Relaxed structures: Y2Si2O7

The amount of S in Y2Si2O7 was varied, by putting it in place of one O atom (site 3 of 4) in cells of 66, 44 and 22 atoms. In each cell the atoms and the lattice relaxed.

Y2Si2O7 (P21/c), relaxed in r2SCANh:
{"group": "P2_1/c", "cell": {"a": 4.692, "b": 10.833, "c": 5.584, "beta": 96.07}, "sites": [["O", "2a", 0, 0, 0], ["O", "4e", 0.118, 0.7017, 0.7511], ["O", "4e", 0.2942, 0.0513, 0.635], ["O", "4e", 0.3767, 0.1823, 0.0397], ["Si", "4e", 0.1402, 0.1118, 0.8565], ["Y", "4e", 0.3882, 0.6507, 0.0928]]}

S substituting for O (site 3 of 4) in Y2Si2O7 (P21/c), 2.38% S, relaxed in HSE06:
66
Lattice="-5.3366 0.0144 5.6303 8.8132 0.0294 5.5411 0.0114 10.8846 0.039" pbc="T T T"
O 1.227 4.974 0.792
O -0.707 3.261 1.415
O 0.387 8.674 1.435
Si 0.443 4.231 2.03
Y 2.836 1.649 2.178
O 3.105 10.227 2.21
Y -2.012 1.648 2.351
O 2.739 7.313 2.502
O -2.025 7.413 2.606
O -0.335 5.367 2.909
O 1.53 3.472 2.964
S 0.553 0.535 3.268
Y 1.572 9.008 3.332
Si -1.061 6.621 3.643
Si 3.727 6.61 3.589
O 3.72 2.177 4.175
O 0.121 7.557 4.247
O 4.826 7.654 4.172
O -1.14 2.448 4.348
Si -4.559 1.199 4.847
Si 4.885 1.212 4.785
O 2.824 5.997 4.809
O 7.53 5.985 4.768
O -1.968 6.041 4.878
Si -0.102 1.435 5.037
Y 2.329 3.8 5.035
Y 7.03 3.796 5.059
Y -2.568 3.898 5.115
O 7.118 8.863 5.291
O 2.372 8.898 5.403
O -2.339 9.023 5.423
O 4.134 10.88 5.6
O 5.869 1.992 5.816
O -3.6 1.998 5.881
O 1.108 2.07 5.882
O -0.9 0.373 5.994
Y -3.555 7.146 6.108
Y 1.203 7.099 6.149
Y 5.921 7.111 6.075
O 5.416 4.925 6.316
Si 8.051 9.681 6.346
O 0.76 4.931 6.385
Si 3.379 9.682 6.407
Si -1.399 9.751 6.525
O 3.398 3.283 6.944
O -1.31 3.357 6.968
O 4.52 8.682 6.985
O -0.146 8.822 6.957
Si 4.546 4.266 7.54
O 7.036 10.328 7.45
Si -0.109 4.253 7.592
O 2.532 10.358 7.638
Y 2.078 1.676 7.898
O 2.042 7.462 8.179
O 3.798 5.482 8.345
O -0.797 5.433 8.481
O 0.858 3.434 8.608
O 5.532 3.498 8.568
Y 0.88 9.277 8.914
Y 5.592 9.278 8.858
O 0.417 0.581 9.178
O 5.149 0.59 9.169
Si 3.052 6.675 9.178
O 3.108 2.222 9.792
O 4.213 7.657 9.759
O 3.494 10.883 11.171

S substituting for O (site 3 of 4) in Y2Si2O7 (P21/c), 2.38% S, relaxed in PBEsol:
66
Lattice="-5.325 0.0124 5.6017 8.8135 0.0324 5.5313 0.0154 10.8646 0.0388" pbc="T T T"
O -0.707 3.24 1.398
O 0.396 8.649 1.443
Si 0.449 4.209 2.021
Y 2.849 1.637 2.165
O 3.114 10.209 2.23
Y -2.002 1.636 2.335
O 2.738 7.314 2.49
O -2.025 7.409 2.589
O -0.33 5.346 2.911
O 1.548 3.448 2.956
S 0.547 0.539 3.213
Y 1.573 9.003 3.332
Si -1.055 6.617 3.634
Si 3.731 6.612 3.586
O 3.719 2.187 4.154
O 0.132 7.558 4.24
O 4.833 7.662 4.174
O -1.13 2.461 4.309
Si -4.548 1.208 4.821
Si 4.892 1.222 4.772
O 2.82 5.993 4.808
O 7.523 5.983 4.778
O -1.964 6.038 4.877
Si -0.09 1.436 5.001
Y 2.342 3.798 5.012
Y 7.04 3.797 5.042
Y -2.554 3.898 5.086
O 7.12 8.833 5.271
O 2.373 8.874 5.385
O -2.34 8.998 5.398
O 4.142 10.863 5.586
O 5.879 2.003 5.809
O -3.583 2.008 5.862
O 1.131 2.063 5.854
O -0.903 0.379 5.969
Y -3.55 7.128 6.089
Y 1.207 7.078 6.133
Y 5.921 7.092 6.067
O 0.785 4.911 6.347
O 5.426 4.911 6.282
Si 8.052 9.657 6.335
O -4.094 4.977 6.381
Si 3.389 9.655 6.394
Si -1.387 9.723 6.502
O -1.302 3.342 6.926
O 3.4 3.261 6.914
O -0.125 8.792 6.932
O 4.531 8.646 6.975
O 7.026 10.308 7.438
Si 4.554 4.248 7.514
Si -0.094 4.235 7.558
O 2.539 10.332 7.634
Y 2.092 1.665 7.863
O 2.047 7.461 8.147
O 3.807 5.471 8.321
O -0.777 5.429 8.447
O 5.548 3.482 8.547
O 0.876 3.414 8.581
Y 5.592 9.269 8.84
Y 0.886 9.267 8.887
O 0.438 0.587 9.129
O 5.168 0.597 9.13
Si 3.061 6.673 9.153
O 3.116 2.237 9.745
O 4.228 7.662 9.736
O 3.51 10.864 11.131

S substituting for O (site 3 of 4) in Y2Si2O7 (P21/c), 2.38% S, relaxed in r2SCAN:
66
Lattice="-5.3256 0.0157 5.6337 8.7985 0.0345 5.5478 0.0143 10.9049 0.0444" pbc="T T T"
O 1.217 4.979 0.795
O -0.702 3.262 1.421
O 0.382 8.691 1.438
Si 0.444 4.235 2.04
Y 2.848 1.643 2.184
O 3.121 10.235 2.227
Y -2.003 1.648 2.354
O 2.734 7.317 2.5
O -2.029 7.423 2.61
O -0.336 5.369 2.922
O 1.537 3.478 2.97
S 0.554 0.535 3.274
Y 1.573 9.025 3.34
Si -1.06 6.634 3.646
Si 3.723 6.625 3.594
O 3.719 2.189 4.187
O 0.12 7.574 4.248
O 4.811 7.683 4.173
O -1.125 2.463 4.354
Si 4.881 1.22 4.797
O 2.82 6.02 4.818
O 7.52 6.009 4.779
Si -4.547 1.207 4.858
O -1.961 6.063 4.89
Si -0.096 1.44 5.044
Y 2.335 3.815 5.041
Y 7.029 3.813 5.064
Y -2.557 3.911 5.123
O 7.101 8.884 5.293
O 2.366 8.921 5.411
O -2.343 9.051 5.429
O 4.131 10.902 5.611
O 5.866 1.999 5.826
O -3.584 1.999 5.895
O 1.118 2.07 5.891
O -0.902 0.382 6.002
Y 5.904 7.124 6.085
Y -3.559 7.158 6.114
Y 1.195 7.111 6.159
O 5.407 4.931 6.32
Si 8.033 9.704 6.349
O 0.764 4.935 6.394
Si 3.376 9.701 6.415
Si -1.392 9.772 6.527
O 3.399 3.289 6.958
O -1.303 3.366 6.982
O 4.509 8.691 6.992
O -0.139 8.84 6.953
O 7.017 10.349 7.453
Si -0.103 4.263 7.607
Si 4.542 4.28 7.554
O 2.54 10.374 7.658
Y 2.091 1.678 7.906
O 2.032 7.481 8.189
O 3.793 5.501 8.353
O -0.784 5.446 8.5
O 0.869 3.442 8.617
O 5.532 3.516 8.581
Y 0.868 9.306 8.924
Y 5.574 9.308 8.87
O 0.417 0.598 9.182
O 5.139 0.608 9.175
Si 3.047 6.697 9.184
O 3.113 2.242 9.805
O 4.204 7.686 9.764
O 3.492 10.91 11.182

S substituting for O (site 3 of 4) in Y2Si2O7 (P21/c), 2.38% S, relaxed in r2SCAN+D3(BJ)-ATM:
66
Lattice="-5.3124 0.0153 5.6187 8.7787 0.0344 5.535 0.0146 10.887 0.0438" pbc="T T T"
O 1.211 4.97 0.789
O -0.7 3.254 1.419
O 0.378 8.675 1.435
Si 0.444 4.225 2.036
Y 2.848 1.637 2.181
O 3.122 10.216 2.23
Y -1.995 1.644 2.348
O 2.726 7.303 2.489
O -2.029 7.409 2.602
O -0.336 5.357 2.919
O 1.539 3.47 2.963
S 0.551 0.533 3.256
Y 1.569 9.011 3.331
Si -1.058 6.624 3.637
Si 3.713 6.615 3.584
O 3.712 2.19 4.18
O 0.119 7.566 4.236
O 4.796 7.675 4.163
O -1.115 2.465 4.343
Si -4.534 1.206 4.847
Si 4.873 1.22 4.787
O 2.815 6.013 4.812
O 7.503 6.001 4.773
O -1.955 6.055 4.884
Si -0.09 1.438 5.029
Y 2.333 3.81 5.028
Y 7.017 3.809 5.052
Y -2.547 3.907 5.111
O 7.082 8.87 5.277
O 2.355 8.909 5.398
O -2.342 9.037 5.413
O 4.124 10.884 5.596
O 5.858 1.995 5.814
O -3.568 1.994 5.882
O 1.123 2.062 5.876
O -0.901 0.384 5.987
Y -3.557 7.144 6.098
Y 1.189 7.096 6.143
Y 5.888 7.111 6.07
O 5.393 4.922 6.298
Si 8.013 9.688 6.333
O 0.764 4.923 6.374
Si 3.368 9.684 6.398
Si -1.389 9.756 6.509
O 3.393 3.281 6.943
O -0.138 8.821 6.928
O -1.296 3.356 6.963
O 4.497 8.672 6.971
O 6.996 10.332 7.434
Si 4.534 4.272 7.535
Si -0.099 4.252 7.588
O 2.536 10.352 7.645
Y 2.094 1.671 7.886
O 2.023 7.467 8.167
O 3.785 5.493 8.33
O -0.776 5.435 8.483
O 0.873 3.434 8.596
O 5.524 3.512 8.562
Y 5.556 9.296 8.848
Y 0.86 9.293 8.899
O 5.13 0.611 9.15
O 0.417 0.599 9.154
Si 3.039 6.687 9.162
O 4.194 7.678 9.736
O 3.111 2.244 9.783
O 3.485 10.891 11.151

S substituting for O (site 3 of 4) in Y2Si2O7 (P21/c), 3.57% S, relaxed in HSE06:
44
Lattice="-4.0805 -0.0411 -5.5813 5.3538 -0.0242 -5.669 -0.0194 -10.9098 -0.0658" pbc="T T T"
O 0.578 -7.709 -9.905
O 1.662 -2.292 -9.863
O -0.483 -0.64 -9.368
Si 1.709 -6.718 -9.282
Y -0.692 -9.317 -8.913
O -0.777 -3.52 -8.657
O 0.902 -5.578 -8.428
O 2.786 -7.476 -8.33
S 1.843 -10.436 -7.975
Y 2.839 -1.961 -7.974
Si 0.197 -4.336 -7.646
O 1.383 -3.413 -7.037
O 0.137 -8.51 -6.919
O 4.087 -4.973 -6.507
Si -3.32 -9.782 -6.446
O -0.719 -4.924 -6.422
Si 1.168 -9.53 -6.214
Y 3.576 -7.169 -6.241
Y -1.332 -7.066 -6.183
O 3.658 -2.115 -5.927
O -1.1 -1.913 -5.857
O -2.365 -8.965 -5.416
O 2.367 -8.886 -5.358
O 0.34 -10.594 -5.29
Y -2.299 -3.801 -5.181
Y 2.461 -3.848 -5.131
O -2.854 -5.959 -4.852
O 1.995 -6.02 -4.912
Si 4.592 -1.266 -4.898
Si -0.159 -1.194 -4.748
O -0.097 -7.581 -4.323
O 1.079 -2.146 -4.319
Si 1.119 -6.698 -3.712
Y -1.275 -9.287 -3.475
O -0.992 -0.702 -3.433
O -1.36 -3.638 -3.154
O 0.465 -5.513 -2.794
O 2.078 -7.519 -2.7
Y 2.116 -1.637 -2.387
O 1.667 -10.369 -2.081
Si -0.372 -4.331 -2.062
O -0.399 -8.769 -1.479
O 0.72 -3.261 -1.496
O 0.024 -0.06 -0.037

S substituting for O (site 3 of 4) in Y2Si2O7 (P21/c), 3.57% S, relaxed in PBEsol:
44
Lattice="-4.0862 -0.0402 -5.5633 5.3469 -0.0199 -5.6404 -0.0233 -10.8882 -0.061" pbc="T T T"
O 0.557 -7.706 -9.869
O 1.655 -2.295 -9.804
O -0.51 -0.639 -9.317
Si 1.696 -6.716 -9.241
Y -0.703 -9.306 -8.88
O -0.792 -3.497 -8.625
O 0.886 -5.575 -8.377
O 2.784 -7.474 -8.291
S 1.82 -10.411 -7.979
Y 2.827 -1.945 -7.926
Si 0.185 -4.317 -7.605
O 1.38 -3.389 -6.997
O 0.128 -8.471 -6.907
O 4.066 -4.953 -6.46
Si -3.326 -9.75 -6.421
O -0.733 -4.904 -6.371
Si 1.161 -9.5 -6.199
Y 3.571 -7.148 -6.214
Y -1.342 -7.043 -6.165
O 3.649 -2.116 -5.898
O -1.119 -1.914 -5.837
O -2.369 -8.932 -5.384
O 0.319 -10.56 -5.262
O 2.368 -8.865 -5.334
Y -2.314 -3.796 -5.154
Y 2.453 -3.846 -5.101
O 1.999 -6.012 -4.906
Si 4.587 -1.266 -4.86
O -2.862 -5.948 -4.845
Si -0.166 -1.196 -4.726
O -0.11 -7.571 -4.316
O 1.083 -2.153 -4.306
Si 1.116 -6.693 -3.699
Y -1.27 -9.277 -3.466
O -0.989 -0.701 -3.392
O -1.371 -3.619 -3.147
O 0.471 -5.497 -2.773
O 2.075 -7.521 -2.679
Y 2.1 -1.627 -2.369
O 1.674 -10.34 -2.079
Si -0.378 -4.311 -2.047
O -0.409 -8.739 -1.474
O 0.719 -3.234 -1.482
O 0.027 -0.061 -0.037

S substituting for O (site 3 of 4) in Y2Si2O7 (P21/c), 3.57% S, relaxed in r2SCAN:
44
Lattice="-4.0777 -0.043 -5.5837 5.35 -0.0255 -5.6714 -0.0201 -10.9275 -0.0689" pbc="T T T"
O 0.578 -7.73 -9.905
O 1.656 -2.3 -9.868
O -0.491 -0.646 -9.377
Si 1.704 -6.734 -9.283
Y -0.687 -9.34 -8.918
O -0.783 -3.527 -8.662
O 0.894 -5.595 -8.426
O 2.787 -7.489 -8.336
S 1.844 -10.46 -7.979
Y 2.84 -1.971 -7.978
Si 0.192 -4.346 -7.65
O 1.381 -3.421 -7.049
O 0.145 -8.517 -6.918
O 4.083 -4.974 -6.51
Si -3.314 -9.797 -6.447
O -0.719 -4.928 -6.417
Si 1.17 -9.544 -6.217
Y 3.578 -7.178 -6.245
Y -1.333 -7.076 -6.188
O 3.653 -2.118 -5.931
O -1.109 -1.907 -5.865
O -2.359 -8.987 -5.413
O 2.37 -8.906 -5.36
O 0.335 -10.605 -5.291
Y -2.311 -3.811 -5.188
Y 2.454 -3.86 -5.134
O -2.861 -5.974 -4.858
O 1.994 -6.035 -4.92
Si 4.587 -1.268 -4.902
Si -0.16 -1.194 -4.758
O -0.098 -7.59 -4.321
O 1.08 -2.153 -4.345
Si 1.122 -6.711 -3.712
Y -1.259 -9.31 -3.477
O -0.973 -0.715 -3.424
O -1.364 -3.658 -3.166
O 0.476 -5.524 -2.786
O 2.079 -7.538 -2.702
Y 2.098 -1.634 -2.393
O 1.664 -10.375 -2.091
Si -0.374 -4.339 -2.07
O -0.394 -8.775 -1.472
O 0.711 -3.257 -1.51
O 0.025 -0.062 -0.042

S substituting for O (site 3 of 4) in Y2Si2O7 (P21/c), 7.14% S, relaxed in HSE06:
22
Lattice="-4.7415 -0.0101 0.1081 0.7153 -0.0546 -5.7085 -0.0229 -10.9891 -0.1089" pbc="T T T"
O 0.475 -10.826 -5.526
O -2.308 -8.992 -5.361
Y -2.203 -3.869 -5.236
O -2.743 -6.012 -4.905
Si -0.102 -1.268 -4.857
O 0.005 -7.663 -4.396
O -3.625 -2.265 -4.29
Si -3.55 -6.742 -3.674
O -1.055 -0.746 -3.644
Y -1.131 -9.329 -3.427
O -1.334 -3.685 -3.183
O -2.506 -7.522 -2.716
O -4.294 -5.635 -2.718
Y -2.469 -1.941 -2.383
S -3.392 -10.454 -2.303
Si -0.363 -4.422 -2.103
O -3.979 -3.397 -1.432
O -0.489 -8.612 -1.324
O -1.3 -4.972 -0.872
Y -1.938 -7.123 -0.569
Si -4.177 -9.639 -0.528
O -1.715 -1.999 -0.263

S substituting for O (site 3 of 4) in Y2Si2O7 (P21/c), 7.14% S, relaxed in PBEsol:
22
Lattice="-4.7388 -0.0145 0.1005 0.7062 -0.0482 -5.6845 -0.0333 -10.9585 -0.0978" pbc="T T T"
O 0.438 -10.768 -5.475
O -2.313 -8.953 -5.333
Y -2.216 -3.858 -5.21
O -2.752 -5.994 -4.899
Si -0.111 -1.262 -4.826
O -0.011 -7.652 -4.393
O -3.622 -2.266 -4.271
Si -3.557 -6.74 -3.665
O -1.069 -0.738 -3.607
Y -1.131 -9.318 -3.42
O -1.342 -3.669 -3.176
O -2.5 -7.525 -2.709
O -4.296 -5.639 -2.684
Y -2.478 -1.934 -2.361
S -3.402 -10.425 -2.312
Si -0.372 -4.403 -2.08
O -3.984 -3.37 -1.421
O -0.496 -8.569 -1.335
O -1.321 -4.948 -0.845
Y -1.949 -7.101 -0.575
Si -4.182 -9.605 -0.532
O -1.721 -1.999 -0.263

S substituting for O (site 3 of 4) in Y2Si2O7 (P21/c), 7.14% S, relaxed in r2SCAN:
22
Lattice="-4.7349 -0.0119 0.1078 0.7136 -0.0563 -5.717 -0.0272 -11.0011 -0.1128" pbc="T T T"
O 0.457 -10.823 -5.526
O -2.304 -9.006 -5.365
Y -2.21 -3.875 -5.249
O -2.749 -6.022 -4.916
Si -0.106 -1.267 -4.87
O 0.002 -7.673 -4.406
O -3.621 -2.267 -4.307
Si -3.547 -6.755 -3.68
O -1.056 -0.754 -3.65
Y -1.121 -9.351 -3.439
O -1.336 -3.705 -3.198
O -2.496 -7.539 -2.73
O -4.284 -5.655 -2.706
Y -2.467 -1.95 -2.388
S -3.383 -10.473 -2.296
Si -0.367 -4.432 -2.109
O -3.984 -3.395 -1.445
O -0.48 -8.609 -1.329
O -1.305 -4.969 -0.872
Y -1.944 -7.128 -0.577
Si -4.173 -9.647 -0.528
O -1.715 -1.995 -0.27

S substituting for O (site 3 of 4) in Y2Si2O7 (P21/c), 7.14% S, relaxed in r2SCAN+D3(BJ)-ATM:
22
Lattice="-4.723 -0.0132 0.1068 0.711 -0.056 -5.7055 -0.0302 -10.9793 -0.1126" pbc="T T T"
O 0.448 -10.796 -5.512
O -2.297 -8.989 -5.353
Y -2.21 -3.869 -5.24
O -2.747 -6.011 -4.909
Si -0.108 -1.264 -4.86
O -0.001 -7.66 -4.4
O -3.614 -2.265 -4.301
Si -3.54 -6.746 -3.674
O -1.055 -0.753 -3.64
Y -1.116 -9.337 -3.433
O -1.336 -3.703 -3.195
O -2.488 -7.529 -2.727
O -4.273 -5.65 -2.693
Y -2.463 -1.947 -2.383
S -3.376 -10.455 -2.291
Si -0.369 -4.423 -2.104
O -3.979 -3.384 -1.444
O -0.475 -8.585 -1.33
O -1.306 -4.956 -0.866
Y -1.942 -7.113 -0.579
Si -4.163 -9.626 -0.527
O -1.714 -1.989 -0.271

S substituting for O (site 3 of 4) in Y2Si2O7 (P21/c), 7.14% S, relaxed in r2SCANh:
22
Lattice="-4.726 -0.0114 0.1079 0.7126 -0.0559 -5.7076 -0.0259 -10.9825 -0.1118" pbc="T T T"
O 0.459 -10.806 -5.517
O -2.301 -8.989 -5.356
Y -2.205 -3.868 -5.24
O -2.743 -6.012 -4.906
Si -0.105 -1.264 -4.861
O 0.004 -7.659 -4.398
O -3.614 -2.261 -4.299
Si -3.54 -6.743 -3.674
O -1.053 -0.752 -3.646
Y -1.119 -9.334 -3.432
O -1.332 -3.698 -3.191
O -2.492 -7.525 -2.725
O -4.276 -5.644 -2.705
Y -2.461 -1.946 -2.384
S -3.376 -10.455 -2.289
Si -0.365 -4.424 -2.106
O -3.975 -3.392 -1.443
O -0.479 -8.596 -1.325
O -1.301 -4.961 -0.873
Y -1.939 -7.116 -0.575
Si -4.166 -9.63 -0.524
O -1.71 -1.992 -0.268
